Crystal record: LiHfIrSi (F-43m)

The starting structure is a calculated one from the Open Quantum Materials Database.

r2SCAN: meta-GGA DFT (VASP), gave the structure
HSE06: hybrid DFT (VASP), at the r2SCAN geometry

Computing times, on virtual CPUs of a shared Intel Xeon server
Method | k-points | One run
r2SCAN (VASP) | 8×8×8 | not given
MS2 (GPAW) | 8×8×8 | 45 s on 2 CPUs
HLE17 (VASP) | 8×8×8 | not given
DD-r2SCANH (VASP) | 5×5×5 | not given
HSE06 (VASP) | 5×5×5 | not given
RPA@r2SCAN (VASP) | n/a | not given
One run is the wall time to compute the 4-atom cell from scratch, at fixed geometry with those k-points, plus any analysis of its bands, orbitals and charges, which differs between methods. One run of DD-r2SCANH (VASP) leaves out the run for its permittivity. The RPA's time for a cell covers about twenty starts of its program, on the primitive cell and several k-meshes, which count as one run.

Spin-orbit coupling is left out of the gap, though the crystal holds Ir. A mobility here is the drift mobility that phonons alone allow, with no impurities, defects or alloy disorder; a Hall mobility can be 0.6 to 2 times that. It is from the Boltzmann equation at the r2SCAN geometry, with bands fitted to a separate HSE06 run and spin–orbit coupling added. The phonons and couplings are PBEsol's, as the program for them takes no meta-GGA. The phonons are adjusted to match the speeds of sound and zone-centre vibrations of r2SCAN (VASP), and PBEsol's permittivity is lowered by a rule tuned to measured ones. In tests with r2SCAN the mobility was 0.7 to 1.2 times the highest measured one for the purest crystals (Si, Ge, GaAs and InP). Across 33 crystals this ratio was typically 1.3, as it was with PBEsol, and between 0.8 and 5 in four cases out of five. A change of under about 10% can be numerical. For electrons, two kinds of valley lie so close in energy that HSE06's usual error could change the mobility greatly.

The crystal is cubic (F-43m). Its primitive cell in JSON:
{"lattice_angstrom": [[0.0, 3.0706, 3.0706], [3.0706, 0.0, 3.0706], [3.0706, 3.0706, 0.0]], "species": ["Li", "Si", "Hf", "Ir"], "fractional": [[0.0, 0.0, 0.0], [0.25, 0.25, 0.25], [0.75, 0.75, 0.75], [0.5, 0.5, 0.5]]}

At 0 K, r2SCAN finds no imaginary vibration at the zone centre. The RPA's numerical error is about 5 meV per atom in a crystal with a clear gap and 15 in one without, or at times three times that, so it doesn't resolve smaller differences. In RPA@r2SCAN (VASP), at the r2SCAN geometry, this crystal's formation energy from the elements is −0.795 eV/atom.

Band gap (eV): r2SCAN gives 2.01, HSE06 gives 2.48
Formation energy (eV/atom): r2SCAN gives −0.905
Volume per atom (Å³): r2SCAN gives 14.48
Electron mobility at 300 K (mean over directions), in cm²/(V s): r2SCAN gives 137

In r2SCAN the gap is indirect; the valence edge is mainly Ir d and Hf d; the conduction edge is mainly Hf d.